Relaxed structures: Cd5STe4

In Cd5STe4, a fraction x of the Te atoms was replaced by Se. Every composition used one cell of 10 atoms with 4 of these sites, and the atoms and the lattice relaxed.

Cd5STe4 (C2/m), unstable to distortion according to a learned potential, relaxed in PBEsol (VASP):
{"group": "C2/m", "cell": {"a": 13.933, "b": 4.135, "c": 10.285, "beta": 119.83}, "sites": [["Cd", "2a", 0, 0, 0], ["Cd", "4i", 0.0864, 0.5, 0.4119], ["Cd", "4i", 0.1898, 0, 0.777], ["S", "2c", 0, 0, 0.5], ["Te", "4i", 0.0975, 0.5, 0.8908], ["Te", "4i", 0.203, 0, 0.3068]]}

Cd5STe3Se (Cm), unstable to distortion according to a learned potential, relaxed in r2SCAN (VASP):
{"group": "Cm", "cell": {"a": 13.93, "b": 4.136, "c": 10.254, "beta": 119.52}, "sites": [["Cd", "2a", 0.0868, 0.5, 0.4015], ["Cd", "2a", 0.1876, 0, 0.78], ["Cd", "2a", 0.3148, 0.5, 0.2117], ["Cd", "2a", 0.4144, 0, 0.5872], ["Cd", "2a", 0.4897, 0.5, 0.0091], ["S", "2a", 0.4988, 0.5, 0.4932], ["Se", "2a", 0.4074, 0, 0.1181], ["Te", "2a", 0.0979, 0.5, 0.8958], ["Te", "2a", 0.2039, 0, 0.3028], ["Te", "2a", 0.2987, 0.5, 0.7007]]}

Cd5STe3Se (Cm), unstable to distortion according to a learned potential, relaxed in PBEsol (VASP):
{"group": "Cm", "cell": {"a": 13.792, "b": 4.073, "c": 10.126, "beta": 119.72}, "sites": [["Cd", "2a", 0.0849, 0.5, 0.4006], ["Cd", "2a", 0.1931, 0, 0.7873], ["Cd", "2a", 0.3147, 0.5, 0.2124], ["Cd", "2a", 0.4152, 0, 0.5879], ["Cd", "2a", 0.4896, 0.5, 0.0079], ["S", "2a", 0.4989, 0.5, 0.493], ["Se", "2a", 0.4035, 0, 0.1126], ["Te", "2a", 0.099, 0.5, 0.898], ["Te", "2a", 0.2018, 0, 0.3029], ["Te", "2a", 0.2994, 0.5, 0.6974]]}

Cd5STe2Se2 (Cm), unstable to distortion according to a learned potential, relaxed in r2SCAN (VASP):
{"group": "Cm", "cell": {"a": 13.738, "b": 4.088, "c": 10.111, "beta": 119.57}, "sites": [["Cd", "2a", 0.0165, 0, 0.0081], ["Cd", "2a", 0.0942, 0.5, 0.4054], ["Cd", "2a", 0.1817, 0, 0.7839], ["Cd", "2a", 0.2977, 0.5, 0.2153], ["Cd", "2a", 0.4113, 0, 0.5902], ["S", "2a", 0.4973, 0.5, 0.5043], ["Se", "2a", 0.0972, 0.5, 0.8934], ["Se", "2a", 0.2043, 0, 0.2991], ["Te", "2a", 0.2957, 0.5, 0.6927], ["Te", "2a", 0.4041, 0, 0.1077]]}

Cd5STe2Se2 (Cm), unstable to distortion according to a learned potential, relaxed in PBEsol (VASP):
{"group": "Cm", "cell": {"a": 13.622, "b": 4.015, "c": 10.021, "beta": 119.7}, "sites": [["Cd", "2a", 0.0879, 0.5, 0.4105], ["Cd", "2a", 0.2038, 0, 0.7856], ["Cd", "2a", 0.3176, 0.5, 0.2152], ["Cd", "2a", 0.4059, 0, 0.5948], ["Cd", "2a", 0.4842, 0.5, 0.9926], ["S", "2a", 0.0017, 0, 0.497], ["Se", "2a", 0.297, 0.5, 0.6987], ["Se", "2a", 0.4019, 0, 0.1056], ["Te", "2a", 0.0981, 0.5, 0.8942], ["Te", "2a", 0.202, 0, 0.3059]]}

Cd5STeSe3 (Cm), relaxed in r2SCAN (VASP):
{"group": "Cm", "cell": {"a": 13.468, "b": 4.043, "c": 9.977, "beta": 119.66}, "sites": [["Cd", "2a", 0.0101, 0, 0.9935], ["Cd", "2a", 0.0966, 0.5, 0.4156], ["Cd", "2a", 0.194, 0, 0.7809], ["Cd", "2a", 0.2978, 0.5, 0.2183], ["Cd", "2a", 0.4036, 0, 0.5963], ["S", "2a", 0.0013, 0, 0.5067], ["Se", "2a", 0.0959, 0.5, 0.8892], ["Se", "2a", 0.2037, 0, 0.3061], ["Se", "2a", 0.2957, 0.5, 0.6913], ["Te", "2a", 0.4012, 0, 0.1022]]}

Cd5STeSe3 (Cm), relaxed in PBEsol (VASP):
{"group": "Cm", "cell": {"a": 13.36, "b": 3.98, "c": 9.89, "beta": 119.72}, "sites": [["Cd", "2a", 0.0958, 0.5, 0.4039], ["Cd", "2a", 0.204, 0, 0.783], ["Cd", "2a", 0.306, 0.5, 0.2199], ["Cd", "2a", 0.4033, 0, 0.5839], ["Cd", "2a", 0.4895, 0.5, 0.0068], ["S", "2a", 0.4993, 0.5, 0.4941], ["Se", "2a", 0.2026, 0, 0.3075], ["Se", "2a", 0.2979, 0.5, 0.6932], ["Se", "2a", 0.4023, 0, 0.1099], ["Te", "2a", 0.0992, 0.5, 0.8979]]}

Cd5SSe4 (C2/m), relaxed in PBEsol (VASP):
{"group": "C2/m", "cell": {"a": 13.127, "b": 3.945, "c": 9.699, "beta": 119.51}, "sites": [["Cd", "2a", 0, 0, 0], ["Cd", "4i", 0.095, 0.5, 0.4046], ["Cd", "4i", 0.197, 0, 0.792], ["S", "2c", 0, 0, 0.5], ["Se", "4i", 0.099, 0.5, 0.8963], ["Se", "4i", 0.201, 0, 0.3025]]}
